SnGeCO (R3m)

This crystal was modelled from PbGeCO (R3m; itself made from InP by substitution) by replacing Pb by Sn.

The geometry is from PBEsol (VASP, 520 eV cutoff) under symmetry constraints. Single-point runs followed with LAK (VASP). Values from the machine-learned potential SevenNet-0 follow a separate relaxation.

Computing times, on virtual CPUs of a shared server
Method | k-points | One run
PBEsol (VASP) | 13×13×13 | 2.3 min on 1 CPU
LAK (VASP) | 13×13×13 | 7.8 min on 2 CPUs
SevenNet-0 | n/a | under 1 s on 1 CPU
One run is the wall time to compute the 4-atom cell from scratch, at fixed geometry with those k-points, plus any analysis of its bands, orbitals and charges, which differs between methods.

A machine-learned potential finds that this structure, once disturbed, distorts and gains at least 61 meV per atom. The formation energy's elemental references include diamond-cubic C. In PBEsol, the valence edge lies off the points of symmetry and was only roughly located, which at times puts the hole mass 10% or more off.

Property | Method and value
Band gap (eV) | PBEsol gives 0.38, LAK gives 0.92
Formation energy (eV/atom) | PBEsol gives −0.009, SevenNet-0 gives 0.011
Volume per atom (Å³) | PBEsol gives 14.60, SevenNet-0 gives 15.50
Bulk modulus (GPa) | SevenNet-0 gives 103
Harmonic-mean electron mass (m_e) | PBEsol gives 0.247
Harmonic-mean hole mass (m_e) | PBEsol gives 0.54

In PBEsol the gap is indirect; the valence edge is mainly O p and Ge s; the conduction edge is mainly Sn s and C s.

At 0 K, SevenNet-0 finds it unstable, with imaginary vibration in a supercell of 32 atoms (down to 151i cm⁻¹).

The crystal is trigonal (R3m). Its primitive cell in POSCAR format:
SnGeCO
1.0
-3.6796 0 0
1.8398 -3.1866 0
1.8398 1.0622 4.9791
C O Ge Sn
1 1 1 1
Direct
0.7553 0.8777 0.633
0.7164 0.3582 0.0747
0.024 0.012 0.0361
0.0042 0.5021 0.5063

Sn has 3 C at 2.22 and 1 O at 2.15 Å; Ge has 1 C at 2.01 and 3 O at 2.13 Å.